Relaxed structures: Zr3N2

One point defect at a time was put into Zr3N2: N vacancy; Zr interstitial. The perfect cell has 30 atoms. Its lattice was held, and the atoms relaxed.

A neutral N vacancy in Zr3N2 (R-3c), 30-atom cell, relaxed in r2SCAN (VASP):
29
Lattice="-2.8245 4.8922 0 5.649 0 0 0 0 -15.7117" pbc="T T T"
N 0 3.261 -15.629
Zr 1.906 0.039 -14.395
Zr 4.662 1.631 -14.395
Zr 1.905 3.222 -14.395
N 0 0 -13.161
N 2.825 1.631 -13.004
Zr 3.812 0.002 -11.779
Zr 0.92 1.59 -11.779
Zr 3.741 3.301 -11.779
N 0 3.261 -10.556
N 0 0 -10.387
Zr -0.92 1.671 -9.167
Zr 1.838 3.26 -9.167
Zr -0.918 4.854 -9.167
N 2.825 1.631 -7.941
N 0 3.261 -7.777
Zr 3.748 0.041 -6.554
Zr 0.986 1.626 -6.554
Zr 3.74 3.225 -6.554
N 0 0 -5.271
N 2.825 1.631 -5.17
Zr -0.936 1.635 -3.964
Zr 1.877 3.264 -3.964
Zr -0.941 4.885 -3.964
N 0 3.261 -2.705
Zr 0.951 1.718 -1.304
Zr -1.812 3.21 -1.304
Zr 0.861 4.857 -1.304
N 2.825 1.631 -0.053

A neutral N vacancy in Zr3N2 (R-3c), 30-atom cell, relaxed in PBEsol (Quantum ESPRESSO):
29
Lattice="-2.7992 4.8484 0 5.5984 0 0 0 0 -15.5774" pbc="T T T"
N 0 3.232 -15.494
Zr 1.89 0.039 -14.274
Zr 4.619 1.617 -14.274
Zr 1.888 3.192 -14.274
N 0 0 -13.055
N 2.799 1.616 -12.892
Zr 3.779 0.002 -11.68
Zr 0.911 1.575 -11.68
Zr 3.707 3.272 -11.68
N 0 3.232 -10.469
N 0 0 -10.297
Zr -0.911 1.657 -9.088
Zr 1.82 3.231 -9.088
Zr -0.908 4.809 -9.088
N 2.799 1.616 -7.875
N 0 3.232 -7.706
Zr 3.714 0.042 -6.495
Zr 0.979 1.611 -6.495
Zr 3.705 3.195 -6.495
N 0 0 -5.227
N 2.799 1.616 -5.124
Zr -0.927 1.619 -3.928
Zr 1.861 3.237 -3.928
Zr -0.934 4.842 -3.928
N 0 3.232 -2.682
Zr 0.94 1.698 -1.292
Zr -1.798 3.185 -1.292
Zr 0.859 4.813 -1.292
N 2.799 1.616 -0.055

A neutral Zr interstitial in Zr3N2 (R-3c), 30-atom cell, relaxed in r2SCAN (VASP):
31
Lattice="-2.8245 4.8922 0 5.649 0 0 0 0 -15.7117" pbc="T T T"
N 0 3.261 -15.641
Zr -0.972 1.698 -14.386
Zr 1.841 3.201 -14.386
Zr -0.868 4.885 -14.386
N 0 0 -13.258
N 2.825 1.631 -13.065
N 0 3.261 -12.818
Zr 3.92 0.174 -11.84
Zr 1.015 1.411 -11.84
Zr 3.539 3.308 -11.84
N 0 0 -10.332
Zr 0 3.261 -10.304
Zr 1.737 0.171 -8.903
Zr 4.632 1.419 -8.903
Zr 2.105 3.302 -8.903
N 0 3.261 -7.801
N 2.825 1.631 -7.704
Zr 3.733 0.018 -6.397
Zr 0.974 1.65 -6.397
Zr 3.766 3.224 -6.397
N 0 0 -5.195
N 2.825 1.631 -5.028
Zr 1.838 0.003 -3.836
Zr 4.727 1.59 -3.836
Zr 1.908 3.298 -3.836
N 0 3.261 -2.644
N 0 0 -2.459
Zr 0.923 1.668 -1.281
Zr -1.842 3.259 -1.281
Zr 0.918 4.858 -1.281
N 2.825 1.631 -0.054

A neutral Zr interstitial in Zr3N2 (R-3c), 30-atom cell, relaxed in PBEsol (Quantum ESPRESSO):
31
Lattice="-2.7992 4.8484 0 5.5984 0 0 0 0 -15.5774" pbc="T T T"
N 0 3.232 -15.513
Zr -0.966 1.686 -14.257
Zr 1.822 3.169 -14.257
Zr -0.856 4.842 -14.257
N 0 0 -13.164
N 2.799 1.616 -12.964
N 0 3.232 -12.7
Zr 3.89 0.175 -11.746
Zr 1.006 1.392 -11.746
Zr 3.502 3.281 -11.746
N 0 0 -10.242
Zr 0 3.232 -10.219
Zr 1.719 0.173 -8.82
Zr 4.589 1.402 -8.82
Zr 2.09 3.273 -8.82
N 0 3.232 -7.741
N 2.799 1.616 -7.62
Zr 3.697 0.016 -6.341
Zr 0.965 1.639 -6.341
Zr 3.736 3.193 -6.341
N 0 0 -5.152
N 2.799 1.616 -4.978
Zr 1.82 0.004 -3.802
Zr 4.685 1.574 -3.802
Zr 1.892 3.27 -3.802
N 0 3.232 -2.626
N 0 0 -2.436
Zr 0.916 1.656 -1.272
Zr -1.824 3.227 -1.272
Zr 0.907 4.814 -1.272
N 2.799 1.616 -0.062
